Relaxed structures: SnSSe

A uniaxial stress strained a sheet of SnSSe in its plane, at right angles to a shortest lattice vector. Positive strain is tensile. The atoms and the rest of the lattice relaxed, so that the only stress is the imposed one.

A sheet of SnSSe, -1.5% uniaxial strain in its plane, at right angles to a shortest lattice vector, relaxed in PBE (GPAW):
3
Lattice="0 3.7942 0 -3.2237 -1.8971 0 0 0 16.0742" pbc="T T F"
Se -2.152 0 6.496
Sn -3.222 1.897 8.117
S -1.073 1.897 9.581

A sheet of SnSSe, -0.75% uniaxial strain in its plane, at right angles to a shortest lattice vector, relaxed in PBE (GPAW):
3
Lattice="0 3.7864 0 -3.2483 -1.8932 0 0 0 16.0742" pbc="T T F"
Se -2.167 0 6.5
Sn -3.247 1.893 8.117
S -1.082 1.893 9.578

A sheet of SnSSe, +0.75% uniaxial strain in its plane, at right angles to a shortest lattice vector, relaxed in PBE (GPAW):
3
Lattice="0 3.7723 0 -3.2974 -1.8862 0 0 0 16.0742" pbc="T T F"
Se -2.197 0 6.507
Sn -0.001 0 8.117
S -1.099 1.886 9.571

A sheet of SnSSe, +1.5% uniaxial strain in its plane, at right angles to a shortest lattice vector, relaxed in PBE (GPAW):
3
Lattice="0 3.766 0 -3.3219 -1.883 0 0 0 16.0742" pbc="T T F"
Se -2.213 0 6.511
Sn -0.002 0 8.117
S -1.106 1.883 9.567

A sheet of SnSSe, +1.5% uniaxial strain in its plane, at right angles to a shortest lattice vector, other dimensions held, relaxed in PBE (GPAW):
3
Lattice="0 3.7791 0 -3.3219 -1.8896 0 0 0 16.0742" pbc="T T F"
Se -2.214 0 6.513
Sn -0.002 0 8.117
S -1.106 1.89 9.565
